Relaxed structures: PtN2

Biaxial strain was applied to PtN2 in the (001) plane. Positive strain is tensile. The atoms and the rest of the lattice relaxed, so that the only stress is the imposed one.

PtN2 (Pa-3), +0.8% biaxial strain in the (001) plane, relaxed in r2SCAN:
{"group": "Pbca", "cell": {"a": 4.811, "b": 4.859, "c": 4.859}, "sites": [["N", "8c", 0.0843, 0.5846, 0.9154], ["Pt", "4a", 0, 0, 0]]}

PtN2 (Pa-3), +1.6% biaxial strain in the (001) plane, relaxed in r2SCAN:
{"group": "Pbca", "cell": {"a": 4.802, "b": 4.898, "c": 4.898}, "sites": [["N", "8c", 0.0837, 0.5843, 0.9158], ["Pt", "4a", 0, 0, 0]]}

PtN2 (Pa-3), +2.4% biaxial strain in the (001) plane, relaxed in r2SCAN:
{"group": "Pbca", "cell": {"a": 4.794, "b": 4.936, "c": 4.936}, "sites": [["N", "8c", 0.0832, 0.5839, 0.9163], ["Pt", "4a", 0, 0, 0]]}

PtN2 (Pa-3), +2.4% biaxial strain in the (001) plane, relaxed in PBEsol:
{"group": "Pbca", "cell": {"a": 4.771, "b": 4.914, "c": 4.914}, "sites": [["N", "8c", 0.0835, 0.5842, 0.916], ["Pt", "4a", 0, 0, 0]]}

PtN2 (Pa-3), +2.4% biaxial strain in the (001) plane, relaxed in r2SCAN+D3(BJ)-ATM:
{"group": "Pbca", "cell": {"a": 4.785, "b": 4.928, "c": 4.928}, "sites": [["N", "8c", 0.0833, 0.5841, 0.9161], ["Pt", "4a", 0, 0, 0]]}

PtN2 (Pa-3), +2.4% biaxial strain in the (001) plane, other dimensions held, relaxed in r2SCAN:
{"group": "Pbca", "cell": {"a": 4.82, "b": 4.936, "c": 4.936}, "sites": [["N", "8c", 0.0833, 0.5836, 0.9165], ["Pt", "4a", 0, 0, 0]]}

PtN2 (Pa-3), +2.4% biaxial strain in the (001) plane, other dimensions held, relaxed in PBEsol:
{"group": "Pbca", "cell": {"a": 4.799, "b": 4.914, "c": 4.914}, "sites": [["N", "8c", 0.0835, 0.5839, 0.9162], ["Pt", "4a", 0, 0, 0]]}
